Computed properties of Ba2Sr2Zn (P4/mmm)

This crystal was derived from Ba2Sr2Cu (P4/mmm) by replacing Cu by Zn.

Method
r2SCAN: meta-GGA DFT (our DFT code), gave the structure
PBEsol: plane-wave DFT (our DFT code), relaxed for itself

Computing times, on virtual CPUs of a shared AMD EPYC server
Method | k-points | One run
r2SCAN (our DFT code) | 6×6×6 | 56 s on 1 CPU
PBEsol (our DFT code) | 6×6×6 | 38 s on 1 CPU
rSCAN (GPAW) | 6×6×6 | not given
rMS-RPBEl (VASP) | 6×6×6 | not given
HSE06 (our DFT code) | 5×5×5 | 37 s on 4 CPUs
One run is the wall time to compute the 5-atom cell from scratch, at fixed geometry with those k-points, plus any analysis of its bands, orbitals and charges, which differs between methods.

The plasma energy is the unscreened one, from the bands' slopes on the Fermi surface, which was sampled on a fine grid of its own, and not on the k-mesh. It is not the plasmon's energy, which is shifted by transitions between bands. Among metals that have been measured, Drude fits to optical data mostly come within 10% of such values for simple and noble metals. They are up to about 40% lower for transition metals and their compounds, and lower still for strongly correlated ones. The mean over directions is a root mean square. The resistivity is only the part that phonons cause in a perfect, ordered crystal, by the Boltzmann equation with harmonic phonons and no thermal expansion. In tests, half of 74 compounds measured 1.1 to 2 times r2SCAN's value, or 1.2 to 2.1 times PBEsol's, in part from their defects. A quarter measured more, carbides often several times as much, and a few about a third less than was computed. The mean over directions is the inverse of the mean conductivity, and is near a polycrystal's value.

Properties
Property | Method and value
Formation energy (eV/atom) | r2SCAN gives −0.021, PBEsol gives 0.005
Volume per atom (Å³) | r2SCAN gives 53.60, PBEsol gives 49.89
Resistivity from phonons at 300 K (mean over directions), in μΩ cm | r2SCAN gives 102.6
Drude plasma energy (mean over directions), in eV | r2SCAN gives 2.25, PBEsol gives 2.23

It has no band gap in r2SCAN. It has none in HSE06 either. Local-orbital AM05 in the program SIESTA disagrees on the formation energy, giving 0.185 eV/atom.

Stability
At 0 K, r2SCAN finds no imaginary vibration in a supercell of 40 atoms, though the machine-learned potential PET-OMat-S finds a vibration that is very soft or unstable.

Structure
The crystal is tetragonal (P4/mmm). Its primitive cell in POSCAR format:
Ba2Sr2Zn
1.0
6.4358 0 0
0 6.4358 0
0 0 6.4708
Zn Sr Ba
1 2 2
Direct
0 0 0.5
0 0.5 0.5
0.5 0 0.5
0 0 0
0.5 0.5 0